Relaxed structures: Zr2Ta2Rh

In Zr2Ta2Rh, every Rh atom was replaced by Cu, Pt or Au. Each began in the structure of Zr2Ta2Rh, and the atoms and the lattice relaxed within its symmetry.

Zr2Ta2Rh (I4/mmm), relaxed in LDA (VASP):
{"group": "I4/mmm", "cell": {"a": 3.289, "c": 16.465}, "sites": [["Rh", "2a", 0, 0, 0], ["Ta", "4e", 0, 0, 0.2049], ["Zr", "4e", 0, 0, 0.4035]]}

Zr2Ta2Rh (I4/mmm), relaxed in r2SCAN+D3(BJ)-ATM (our DFT code):
{"group": "I4/mmm", "cell": {"a": 3.323, "c": 16.778}, "sites": [["Rh", "2a", 0, 0, 0], ["Ta", "4e", 0, 0, 0.2047], ["Zr", "4e", 0, 0, 0.4037]]}

Zr2Ta2Cu (I4/mmm), relaxed in PBEsol (our DFT code) (doubtful: two programs disagree under PBEsol):
{"group": "I4/mmm", "cell": {"a": 3.3, "c": 16.744}, "sites": [["Cu", "2a", 0, 0, 0], ["Ta", "4e", 0, 0, 0.2051], ["Zr", "4e", 0, 0, 0.403]]}

Zr2Ta2Cu (I4/mmm), relaxed in LDA (VASP):
{"group": "I4/mmm", "cell": {"a": 3.28, "c": 16.527}, "sites": [["Cu", "2a", 0, 0, 0], ["Ta", "4e", 0, 0, 0.2049], ["Zr", "4e", 0, 0, 0.4034]]}

Zr2Ta2Pt (I4/mmm), relaxed in PBEsol (our DFT code):
{"group": "I4/mmm", "cell": {"a": 3.353, "c": 16.474}, "sites": [["Pt", "2a", 0, 0, 0], ["Ta", "4e", 0, 0, 0.2049], ["Zr", "4e", 0, 0, 0.4019]]}

Zr2Ta2Pt (I4/mmm), relaxed in LDA (VASP):
{"group": "I4/mmm", "cell": {"a": 3.329, "c": 16.381}, "sites": [["Pt", "2a", 0, 0, 0], ["Ta", "4e", 0, 0, 0.2048], ["Zr", "4e", 0, 0, 0.4018]]}

Zr2Ta2Au (I4/mmm), relaxed in PBEsol (our DFT code):
{"group": "I4/mmm", "cell": {"a": 3.358, "c": 16.931}, "sites": [["Au", "2a", 0, 0, 0], ["Ta", "4e", 0, 0, 0.2059], ["Zr", "4e", 0, 0, 0.3974]]}

Zr2Ta2Au (I4/mmm), relaxed in LDA (VASP):
{"group": "I4/mmm", "cell": {"a": 3.337, "c": 16.784}, "sites": [["Au", "2a", 0, 0, 0], ["Ta", "4e", 0, 0, 0.2058], ["Zr", "4e", 0, 0, 0.3975]]}

Zr2Ta2Au (I4/mmm), relaxed in r2SCAN+D3(BJ)-ATM (our DFT code):
{"group": "I4/mmm", "cell": {"a": 3.375, "c": 17.072}, "sites": [["Au", "2a", 0, 0, 0], ["Ta", "4e", 0, 0, 0.2061], ["Zr", "4e", 0, 0, 0.3971]]}
